Relaxed structures: GaAlAs2

Films of GaAlAs2 with (100) faces were cut to different thicknesses. Each has the bulk's composition, and bare surfaces. Indices refer to the conventional cell of the ordered crystal (Pmn21). On the cubic axes of the simpler crystal in which Al and Ga aren't told apart, (100) is of the type {110}. The in-plane lattice was held at the bulk's, and all atoms relaxed.

The (100) surface of GaAlAs2 (Pmn21), 4.0 Å film, relaxed in r2SCAN (VASP):
8
Lattice="8.0259 0 0 0 5.6656 0 0 0 15.0075" pbc="T T F"
As 1.004 5.447 6.273
As 5.016 5.444 6.276
Al 3.011 4.476 7.244
Ga 7.025 4.461 7.225
Ga 1.001 1.629 7.783
Al 5.015 1.643 7.764
As 3.01 2.612 8.732
As 7.022 2.615 8.735

The (100) surface of GaAlAs2 (Pmn21), 4.0 Å film, relaxed in PBEsol (VASP):
8
Lattice="8.0293 0 0 0 5.6601 0 0 0 15.0075" pbc="T T F"
As 1.003 5.44 6.258
As 5.02 5.427 6.252
Ga 7.027 4.463 7.237
Al 3.012 4.481 7.267
Al 5.018 1.65 7.74
Ga 1.002 1.633 7.771
As 7.027 2.61 8.749
As 3.01 2.597 8.756

The (100) surface of GaAlAs2 (Pmn21), 6.0 Å film, relaxed in r2SCAN (VASP):
12
Lattice="8.0259 0 0 0 5.6656 0 0 0 17.0151" pbc="T T F"
As 1.004 0.021 6.266
As 5.018 0.014 6.288
Al 3.007 4.463 6.881
Ga 7.03 4.459 6.872
Ga 1.001 1.162 8.508
Al 5.014 1.16 8.508
As 3.012 2.631 8.508
As 7.02 2.626 8.508
Al 3.007 4.463 10.134
Ga 7.03 4.459 10.143
As 1.004 0.021 10.749
As 5.018 0.014 10.727

The (100) surface of GaAlAs2 (Pmn21), 6.0 Å film, relaxed in PBEsol (VASP):
12
Lattice="8.0293 0 0 0 5.6601 0 0 0 17.0151" pbc="T T F"
As 0.999 0.034 6.251
As 5.025 0.025 6.275
Al 3.005 4.472 6.906
Ga 7.034 4.46 6.889
Ga 1.002 1.134 8.508
Al 5.02 1.131 8.508
As 3.013 2.608 8.508
As 7.025 2.614 8.508
Al 3.005 4.472 10.109
Ga 7.034 4.46 10.127
As 5.025 0.025 10.74
As 0.999 0.034 10.764

The (100) surface of GaAlAs2 (Pmn21), 8.0 Å film, relaxed in r2SCAN (VASP):
16
Lattice="8.0259 0 0 0 5.6656 0 0 0 19.0226" pbc="T T F"
As 1 0.031 6.259
As 5.017 0.011 6.261
Al 3.004 4.53 6.981
Ga 7.028 4.515 6.965
Ga 0.999 1.27 8.398
Al 5.012 1.255 8.379
As 3.014 2.697 8.559
As 7.014 2.689 8.555
As 1.011 5.521 10.468
As 5.012 5.53 10.464
Al 3.014 4.087 10.643
Ga 7.027 4.103 10.625
Al 5.022 1.697 12.041
Ga 0.998 1.682 12.057
As 3.009 2.844 12.762
As 7.026 2.863 12.764

The (100) surface of GaAlAs2 (Pmn21), 8.0 Å film, relaxed in PBEsol (VASP):
16
Lattice="8.0293 0 0 0 5.6601 0 0 0 19.0226" pbc="T T F"
As 0.997 0.038 6.248
As 5.025 0.015 6.239
Al 3.007 4.545 7.018
Ga 7.031 4.522 6.991
Al 5.019 1.24 8.372
Ga 0.999 1.26 8.392
As 3.015 2.679 8.571
As 7.021 2.682 8.566
As 1.009 5.512 10.456
As 5.014 5.509 10.452
Ga 7.03 4.09 10.63
Al 3.01 4.07 10.651
Ga 0.998 1.692 12.032
Al 5.022 1.714 12.005
As 3.004 2.845 12.783
As 7.032 2.868 12.775
